Crystal record: Mg2Zn2H5F3 (Cm)

This crystal was built from MgZnF4 (P-421m; itself made from MgF2 by substitution) by replacing 62.5% of the F by H in an ordered pattern.

Method
We optimised the atoms and lattice with plane-wave PBE in VASP, keeping the symmetry. We then ran the hybrid r2SCANh (VASP) on the result. For comparison we relaxed it with the machine-learned potential PET-MAD-S 1.6.

Computing times, on virtual CPUs of a shared server
Method | k-points | One run
PBE (VASP) | 5×5×4 | not given
r2SCAN (Quantum ESPRESSO) | 5×5×4 | 3.9 min on 6 CPUs
r2SCANh (VASP) | 3×3×2 | not given
PET-MAD-S 1.6 | n/a | 1 s on 1 CPU
One run is the wall time to compute the 12-atom cell from scratch, at fixed geometry with those k-points, plus any analysis of its bands, orbitals and charges, which differs between methods.

A machine-learned potential finds that this structure, once disturbed, distorts and gains at least 25 meV per atom. The r2SCANh k-mesh misses a band edge, which was reached by a step of 0.25 eV along the PBE bands.

Properties
Property | Method and value
Band gap (eV) | PBE gives 2.37, r2SCANh gives 3.67
Formation energy (eV/atom) | PBE gives −1.083, PET-MAD-S 1.6 gives −1.226
Volume per atom (Å³) | PBE gives 10.39, PET-MAD-S 1.6 gives 10.05
Bulk modulus (GPa) | PET-MAD-S 1.6 gives 73

In PBE the gap is indirect; the valence edge is mainly H s and Zn d; the conduction edge is mainly Zn s.

Stability
At 0 K, PET-MAD-S 1.6 finds no imaginary vibration in a supercell of 48 atoms.

Structure
data_Mg2Zn2H5F3
_symmetry_space_group_name_H-M 'Cm'
_symmetry_Int_Tables_number 8
_cell_length_a 6.707
_cell_length_b 6.143
_cell_length_c 6.054
_cell_angle_alpha 90
_cell_angle_beta 92.08
_cell_angle_gamma 90
loop_
_atom_site_label
_atom_site_fract_x
_atom_site_fract_y
_atom_site_fract_z
F1 0.2062 0 0.3686
H1 0.4993 0.1921 0.1453
H2 0.7915 0 0.3837
F2 0.2049 0 0.8809
H3 0.4984 0.2117 0.6109
F3 0.7905 0 0.8957
Mg1 0.0152 0 0.12
Mg2 0.4961 0 0.876
Zn1 0.5286 0 0.3664
Zn2 0.9718 0 0.5963